Relaxed structures: InBNP

In InBNP, every N atom was replaced by As or Sb. Each began in the structure of InBNP, and the atoms and the lattice relaxed within its symmetry.

InBNP (P3m1), relaxed in r2SCAN (VASP):
{"group": "P3m1", "cell": {"a": 3.358, "c": 5.687}, "sites": [["B", "1a", 0, 0, 0.5465], ["In", "1c", "2/3", "1/3", 0.9771], ["N", "1a", 0, 0, 0.8167], ["P", "1c", "2/3", "1/3", 0.4197]]}

InBSbP (P3m1), unstable to distortion according to a learned potential, relaxed in r2SCAN (VASP):
{"group": "P3m1", "cell": {"a": 3.201, "c": 9.296}, "sites": [["B", "1a", 0, 0, 0.4805], ["In", "1c", "2/3", "1/3", 0.1292], ["P", "1c", "2/3", "1/3", 0.417], ["Sb", "1a", 0, 0, 0.7333]]}

InBSbP (P3m1), unstable to distortion according to a learned potential, relaxed in PBEsol (VASP):
{"group": "P3m1", "cell": {"a": 3.193, "c": 8.84}, "sites": [["B", "1a", 0, 0, 0.4815], ["In", "1c", "2/3", "1/3", 0.1127], ["P", "1c", "2/3", "1/3", 0.4177], ["Sb", "1a", 0, 0, 0.748]]}

InBSbP (P3m1), unstable to distortion according to a learned potential, relaxed in PBE (GPAW):
{"group": "P3m1", "cell": {"a": 3.221, "c": 9.223}, "sites": [["B", "1a", 0, 0, 0.4814], ["In", "1c", "2/3", "1/3", 0.1238], ["P", "1c", "2/3", "1/3", 0.418], ["Sb", "1a", 0, 0, 0.7367]]}
